Relaxed structures: BP

In BP, one P atom in 27 was replaced by S, Ge or Se. All runs used one cell of 54 atoms, in which the atoms and the lattice relaxed.

Ge substituting for P in BP (F-43m), 1 in 27, spin-polarized, relaxed in PBEsol (VASP):
{"group": "F-43m", "cell": {"a": 13.589}, "sites": [["B", "4a", 0, 0, 0], ["B", "16e", 0.1632, 0.1632, 0.6632], ["B", "16e", 0.1667, 0.1667, 0.3333], ["B", "24f", 0, 0, 0.3329], ["B", "48h", 0.0002, 0.1668, 0.8332], ["Ge", "4d", 0.25, 0.25, 0.75], ["P", "16e", 0.0833, 0.0833, 0.4167], ["P", "16e", 0.0834, 0.0834, 0.0834], ["P", "24g", 0.0833, 0.25, 0.25], ["P", "48h", 0.0832, 0.0832, 0.7494]]}

Se substituting for P in BP (F-43m), 1 in 27, relaxed in PBEsol (VASP):
{"group": "F-43m", "cell": {"a": 13.591}, "sites": [["B", "4a", 0, 0, 0], ["B", "16e", 0.1623, 0.1623, 0.6623], ["B", "16e", 0.1667, 0.1667, 0.3333], ["B", "24f", 0, 0, 0.3338], ["B", "48h", 0.0003, 0.1668, 0.1668], ["P", "16e", 0.0833, 0.0833, 0.0833], ["P", "16e", 0.0835, 0.0835, 0.4165], ["P", "24g", 0.0836, 0.25, 0.25], ["P", "48h", 0.0824, 0.0824, 0.7506], ["Se", "4d", 0.25, 0.25, 0.75]]}
